Cd2Cu2SiGe (P-6m2)

This crystal was modelled from Ca2Zn2SiGe (P-6m2) by replacing Zn by Cu, then replacing Ca by Cd.

Our DFT code relaxed the cell in PBEsol, with our DFT code's soft PAW datasets, plane waves to 420 eV, Gaussian smearing of 0.1 eV. A copy was also relaxed with the hybrid HSE06 (our DFT code), the machine-learned potential SevenNet-0 and r2SCAN (our DFT code).

Computing times, on virtual CPUs of a shared AMD EPYC server
Method | k-points | One run
PBEsol (our DFT code) | 10×10×4 | 34 s on 1 CPU
r2SCAN (our DFT code) | 10×10×4 | 31 s on 1 CPU
mBEEF (VASP) | 10×10×4 | not given
HSE06 (our DFT code) | 8×8×3 | 77 s on 2 CPUs
SevenNet-0 | n/a | under 1 s on 1 CPU
One run is the wall time to compute the 6-atom cell from scratch, at fixed geometry with those k-points, plus any analysis of its bands, orbitals and charges, which differs between methods.

A machine-learned potential finds that this structure, once disturbed, distorts and gains at least 69 meV per atom. HSE06 tends to make a metal's bands too wide and its moments too large, so a GGA is often nearer to measurement. The density of states is a broadened average over interpolated bands, and can be 20% or more from the value at the Fermi level itself.

The crystal is hexagonal (P-6m2). Its primitive cell in POSCAR format:
Cd2Cu2SiGe
1.0
4.1148 0 0
-2.0574 3.5636 0
0 0 6.8795
Si Cd Cu Ge
1 2 2 1
Direct
0.6667 0.3333 0
0 0 0.2425
0 0 0.7575
0.3333 0.6667 0
0.6667 0.3333 0.5
0.3333 0.6667 0.5

Property | Method and value
Formation energy (eV/atom) | PBEsol gives 0.193, HSE06 gives 0.233, SevenNet-0 gives 0.158, r2SCAN gives 0.238
Volume per atom (Å³) | PBEsol gives 16.81, HSE06 gives 17.46, SevenNet-0 gives 17.80, r2SCAN gives 17.59
Bulk modulus (GPa) | PBEsol gives 87, HSE06 gives 79, r2SCAN gives 75
Density of states at E_F (states/eV per atom) | PBEsol gives 0.39, HSE06 gives 0.32, r2SCAN gives 0.42
Shear modulus (GPa) | PBEsol gives 19, HSE06 gives 23, r2SCAN gives 9
Highest phonon at Γ (cm⁻¹) | PBEsol gives 289, HSE06 gives 265, SevenNet-0 gives 274, r2SCAN gives 302

It has no band gap in PBEsol. It has none in HSE06 either. The hybrid HISS in our DFT code has no result, as it relaxes the crystal to another structure.

At 0 K, PBEsol finds it unstable, with imaginary vibration at the zone centre (down to 62i cm⁻¹). In PBEsol it is unstable against its elements.